Relaxed structures: Cd4ZnSe2Te3

In Cd4ZnSe2Te3, every Zn atom was replaced by Mg or Hg. Each began in the structure of Cd4ZnSe2Te3, and the atoms and the lattice relaxed within its symmetry.

Cd4ZnSe2Te3 (R3m), relaxed in PBEsol (our DFT code):
{"group": "R3m", "cell": {"a": 4.411, "c": 54.144}, "sites": [["Cd", "3a", 0, 0, 0.0004], ["Cd", "3a", 0, 0, 0.199], ["Cd", "3a", 0, 0, 0.4055], ["Cd", "3a", 0, 0, 0.5957], ["Se", "3a", 0, 0, 0.5473], ["Se", "3a", 0, 0, 0.7537], ["Te", "3a", 0, 0, 0.147], ["Te", "3a", 0, 0, 0.3537], ["Te", "3a", 0, 0, 0.949], ["Zn", "3a", 0, 0, 0.7988]]}

Cd4ZnSe2Te3 (R3m), relaxed in vdW-DF (SIESTA):
{"group": "R3m", "cell": {"a": 4.557, "c": 55.937}, "sites": [["Cd", "3a", 0, 0, 0.4043], ["Cd", "3a", 0, 0, 0.5945], ["Cd", "3a", 0, 0, 0.8011], ["Cd", "3a", 0, 0, 0.9995], ["Se", "3a", 0, 0, 0.2463], ["Se", "3a", 0, 0, 0.4528], ["Te", "3a", 0, 0, 0.0511], ["Te", "3a", 0, 0, 0.6462], ["Te", "3a", 0, 0, 0.8529], ["Zn", "3a", 0, 0, 0.2012]]}

Cd4MgSe2Te3 (R3m), relaxed in PBEsol (our DFT code):
{"group": "R3m", "cell": {"a": 4.466, "c": 54.58}, "sites": [["Cd", "3a", 0, 0, 0.4034], ["Cd", "3a", 0, 0, 0.5963], ["Cd", "3a", 0, 0, 0.799], ["Cd", "3a", 0, 0, 0.9999], ["Mg", "3a", 0, 0, 0.2018], ["Se", "3a", 0, 0, 0.2488], ["Se", "3a", 0, 0, 0.4515], ["Te", "3a", 0, 0, 0.0511], ["Te", "3a", 0, 0, 0.6477], ["Te", "3a", 0, 0, 0.8505]]}

Cd4MgSe2Te3 (R3m), relaxed in vdW-DF (SIESTA):
{"group": "R3m", "cell": {"a": 4.604, "c": 56.241}, "sites": [["Cd", "3a", 0, 0, 0.4036], ["Cd", "3a", 0, 0, 0.5959], ["Cd", "3a", 0, 0, 0.7995], ["Cd", "3a", 0, 0, 0.9998], ["Mg", "3a", 0, 0, 0.2016], ["Se", "3a", 0, 0, 0.2481], ["Se", "3a", 0, 0, 0.4519], ["Te", "3a", 0, 0, 0.0512], ["Te", "3a", 0, 0, 0.6474], ["Te", "3a", 0, 0, 0.8511]]}

Cd4HgSe2Te3 (R3m), relaxed in PBEsol (our DFT code):
{"group": "R3m", "cell": {"a": 4.482, "c": 54.814}, "sites": [["Cd", "3a", 0, 0, 0.0002], ["Cd", "3a", 0, 0, 0.4031], ["Cd", "3a", 0, 0, 0.5969], ["Cd", "3a", 0, 0, 0.7981], ["Hg", "3a", 0, 0, 0.2015], ["Se", "3a", 0, 0, 0.25], ["Se", "3a", 0, 0, 0.4512], ["Te", "3a", 0, 0, 0.0512], ["Te", "3a", 0, 0, 0.6483], ["Te", "3a", 0, 0, 0.8495]]}

Cd4HgSe2Te3 (R3m), relaxed in vdW-DF (SIESTA):
{"group": "R3m", "cell": {"a": 4.624, "c": 56.6}, "sites": [["Cd", "3a", 0, 0, 0.0001], ["Cd", "3a", 0, 0, 0.4033], ["Cd", "3a", 0, 0, 0.5969], ["Cd", "3a", 0, 0, 0.7983], ["Hg", "3a", 0, 0, 0.2014], ["Se", "3a", 0, 0, 0.2497], ["Se", "3a", 0, 0, 0.4513], ["Te", "3a", 0, 0, 0.0513], ["Te", "3a", 0, 0, 0.6482], ["Te", "3a", 0, 0, 0.8497]]}
